Relaxed structures: Na2NBr

One point defect at a time was put into Na2NBr: Na vacancy (next to 3 Br, 3 N and 3 Na); Na vacancy (next to 6 Br); He interstitial. The perfect cell has 32 atoms. Its lattice was held, and the atoms relaxed.

Na2NBr (P-6m2), relaxed in PBEsol (GPAW):
{"group": "P-6m2", "cell": {"a": 3.98, "c": 12.027}, "sites": [["Br", "2h", "1/3", "2/3", 0.1556], ["N", "2g", 0, 0, 0.4474], ["Na", "1a", 0, 0, 0], ["Na", "1d", "1/3", "2/3", 0.5], ["Na", "2i", "2/3", "1/3", 0.3047]]}

A neutral Na vacancy (next to 3 Br, 3 N and 3 Na) in Na2NBr (P-6m2), 32-atom cell, relaxed in PBEsol (GPAW):
{"group": "P3m1", "cell": {"a": 7.96, "c": 12.027}, "sites": [["Br", "1b", "1/3", "2/3", 0.1774], ["Br", "1b", "1/3", "2/3", 0.8637], ["Br", "3d", 0.3291, 0.1645, 0.8276], ["Br", "3d", 0.3316, 0.1658, 0.1475], ["N", "1c", "2/3", "1/3", 0.4419], ["N", "1c", "2/3", "1/3", 0.5448], ["N", "3d", 0.1654, 0.3309, 0.4519], ["N", "3d", 0.1856, 0.3713, 0.5526], ["Na", "1a", 0, 0, 0.312], ["Na", "1b", "1/3", "2/3", 0.4464], ["Na", "1c", "2/3", "1/3", 0.9753], ["Na", "3d", 0.0392, 0.5196, 0.6983], ["Na", "3d", 0.1602, 0.3204, 0.9938], ["Na", "3d", 0.3158, 0.1579, 0.5415], ["Na", "3d", 0.5164, 0.0328, 0.3011]]}

A neutral Na vacancy (next to 6 Br) in Na2NBr (P-6m2), 32-atom cell, relaxed in PBEsol (GPAW):
{"group": "P-6m2", "cell": {"a": 7.96, "c": 12.027}, "sites": [["Br", "2i", "2/3", "1/3", 0.155], ["Br", "6n", 0.1686, 0.3372, 0.1577], ["N", "2g", 0, 0, 0.4482], ["N", "6n", 0.5001, 0.0002, 0.4484], ["Na", "1f", "2/3", "1/3", 0.5], ["Na", "2h", "1/3", "2/3", 0.2925], ["Na", "3j", 0.0047, 0.5024, 0], ["Na", "3k", 0.1664, 0.3329, 0.5], ["Na", "6n", 0.3288, 0.1644, 0.2896]]}

A neutral He interstitial in Na2NBr (P-6m2), 32-atom cell, relaxed in PBEsol (GPAW):
{"group": "P3m1", "cell": {"a": 7.96, "c": 12.027}, "sites": [["Br", "1b", "1/3", "2/3", 0.1544], ["Br", "1b", "1/3", "2/3", 0.8412], ["Br", "3d", 0.3365, 0.1683, 0.1546], ["Br", "3d", 0.3365, 0.1683, 0.8406], ["He", "1a", 0, 0, 0.9975], ["N", "1c", "2/3", "1/3", 0.4449], ["N", "1c", "2/3", "1/3", 0.5501], ["N", "3d", 0.1668, 0.3336, 0.445], ["N", "3d", 0.1669, 0.3337, 0.5502], ["Na", "1a", 0, 0, 0.3019], ["Na", "1a", 0, 0, 0.6935], ["Na", "1b", "1/3", "2/3", 0.4974], ["Na", "1c", "2/3", "1/3", 0.9976], ["Na", "3d", 0.1701, 0.3401, 0.9977], ["Na", "3d", 0.3329, 0.1664, 0.4978], ["Na", "3d", 0.5003, 0.0005, 0.6917], ["Na", "3d", 0.5005, 0.001, 0.3036]]}
